Relaxed structures: La2ZrTiO7

A uniaxial stress strained La2ZrTiO7 along [100]. Positive strain is tensile. Indices refer to the conventional cell of the ordered crystal (Cmc21). The atoms and the rest of the lattice relaxed, so that the only stress is the imposed one.

La2ZrTiO7 (Cmc21), -2% uniaxial strain along [100], relaxed in PBEsol (VASP):
{"group": "Cmc2_1", "cell": {"a": 3.909, "b": 26.682, "c": 5.679}, "sites": [["La", "4a", 0, 0.2895, 0.331], ["La", "4a", 0, 0.4547, 0.7894], ["O", "4a", 0, 0.0145, 0.0283], ["O", "4a", 0, 0.0859, 0.4471], ["O", "4a", 0, 0.1183, 0.9307], ["O", "4a", 0, 0.2051, 0.5626], ["O", "4a", 0, 0.2193, 0.0745], ["O", "4a", 0, 0.3563, 0.7361], ["O", "4a", 0, 0.4524, 0.2312], ["Ti", "4a", 0, 0.0619, 0.774], ["Zr", "4a", 0, 0.1574, 0.2907]]}

La2ZrTiO7 (Cmc21), -1% uniaxial strain along [100], relaxed in PBEsol (VASP):
{"group": "Cmc2_1", "cell": {"a": 3.949, "b": 26.834, "c": 5.603}, "sites": [["La", "4a", 0, 0.288, 0.3289], ["La", "4a", 0, 0.4527, 0.7761], ["O", "4a", 0, 0.0121, 0.0331], ["O", "4a", 0, 0.0863, 0.4476], ["O", "4a", 0, 0.1131, 0.9451], ["O", "4a", 0, 0.2058, 0.5622], ["O", "4a", 0, 0.2184, 0.0693], ["O", "4a", 0, 0.3542, 0.7378], ["O", "4a", 0, 0.4541, 0.2342], ["Ti", "4a", 0, 0.0585, 0.7712], ["Zr", "4a", 0, 0.157, 0.2901]]}

La2ZrTiO7 (Cmc21), +1% uniaxial strain along [100], relaxed in PBEsol (VASP):
{"group": "Cmc2_1", "cell": {"a": 4.029, "b": 26.909, "c": 5.517}, "sites": [["La", "4a", 0, 0.2864, 0.3226], ["La", "4a", 0, 0.4485, 0.7351], ["O", "4a", 0, 0.0105, 0.0552], ["O", "4a", 0, 0.0871, 0.456], ["O", "4a", 0, 0.1065, 0.9664], ["O", "4a", 0, 0.2069, 0.5572], ["O", "4a", 0, 0.2175, 0.059], ["O", "4a", 0, 0.3513, 0.7376], ["O", "4a", 0, 0.4566, 0.2589], ["Ti", "4a", 0, 0.0538, 0.7621], ["Zr", "4a", 0, 0.1566, 0.2854]]}

La2ZrTiO7 (Cmc21), +2% uniaxial strain along [100], relaxed in PBEsol (VASP):
{"group": "Cmc2_1", "cell": {"a": 4.069, "b": 26.829, "c": 5.494}, "sites": [["La", "4a", 0, 0.2863, 0.3156], ["La", "4a", 0, 0.4483, 0.7388], ["O", "4a", 0, 0.0109, 0.0585], ["O", "4a", 0, 0.0867, 0.4558], ["O", "4a", 0, 0.1073, 0.9646], ["O", "4a", 0, 0.2079, 0.5529], ["O", "4a", 0, 0.2171, 0.0537], ["O", "4a", 0, 0.3516, 0.7492], ["O", "4a", 0, 0.4566, 0.2605], ["Ti", "4a", 0, 0.0536, 0.763], ["Zr", "4a", 0, 0.1565, 0.283]]}

La2ZrTiO7 (Cmc21), +2% uniaxial strain along [100], other dimensions held, relaxed in PBEsol (VASP):
{"group": "Cmc2_1", "cell": {"a": 4.069, "b": 26.874, "c": 5.552}, "sites": [["La", "4a", 0, 0.286, 0.3132], ["La", "4a", 0, 0.4504, 0.7693], ["O", "4a", 0, 0.0113, 0.0469], ["O", "4a", 0, 0.0863, 0.453], ["O", "4a", 0, 0.1095, 0.9566], ["O", "4a", 0, 0.2078, 0.5496], ["O", "4a", 0, 0.2169, 0.0537], ["O", "4a", 0, 0.3532, 0.7544], ["O", "4a", 0, 0.4558, 0.2453], ["Ti", "4a", 0, 0.0553, 0.7713], ["Zr", "4a", 0, 0.1562, 0.2822]]}
